Relaxed structures: BeHgCuS3

In BeHgCuS3, every S atom was replaced by Se or Te. Each began in the structure of BeHgCuS3, and the atoms and the lattice relaxed within its symmetry.

BeHgCuSe3 (Imm2), relaxed in PBEsol (VASP) (doubtful: the result may have an error that comes from the set-up or the analysis):
{"group": "Imm2", "cell": {"a": 3.771, "b": 3.821, "c": 17.728}, "sites": [["Be", "2a", 0, 0, 0.9922], ["Cu", "2a", 0, 0, 0.344], ["Hg", "2a", 0, 0, 0.6631], ["Se", "2b", 0, 0.5, 0.2665], ["Se", "2b", 0, 0.5, 0.5601], ["Se", "2b", 0, 0.5, 0.924]]}

BeHgCuTe3 (Imm2), relaxed in PBEsol (VASP) (doubtful: the result may have an error that comes from the set-up or the analysis):
{"group": "Imm2", "cell": {"a": 4.085, "b": 4.14, "c": 18.735}, "sites": [["Be", "2a", 0, 0, 0.9927], ["Cu", "2a", 0, 0, 0.3418], ["Hg", "2a", 0, 0, 0.6645], ["Te", "2b", 0, 0.5, 0.2656], ["Te", "2b", 0, 0.5, 0.564], ["Te", "2b", 0, 0.5, 0.9214]]}

BeHgCuSe3 (Imm2), held on the lattice of BeHgCuS3, relaxed in r2SCAN (VASP) (doubtful: the result may have an error that comes from the set-up or the analysis):
{"group": "Imm2", "cell": {"a": 3.607, "b": 3.647, "c": 17.05}, "sites": [["Be", "2a", 0, 0, 0.9921], ["Cu", "2a", 0, 0, 0.3446], ["Hg", "2a", 0, 0, 0.6626], ["Se", "2b", 0, 0.5, 0.2667], ["Se", "2b", 0, 0.5, 0.5589], ["Se", "2b", 0, 0.5, 0.9251]]}

BeHgCuSe3 (Imm2), held on the lattice of BeHgCuS3, relaxed in PBEsol (VASP) (doubtful: the result may have an error that comes from the set-up or the analysis):
{"group": "Imm2", "cell": {"a": 3.577, "b": 3.619, "c": 16.912}, "sites": [["Be", "2b", 0, 0.5, 0.992], ["Cu", "2b", 0, 0.5, 0.3448], ["Hg", "2b", 0, 0.5, 0.6624], ["Se", "2a", 0, 0, 0.2669], ["Se", "2a", 0, 0, 0.5586], ["Se", "2a", 0, 0, 0.9254]]}
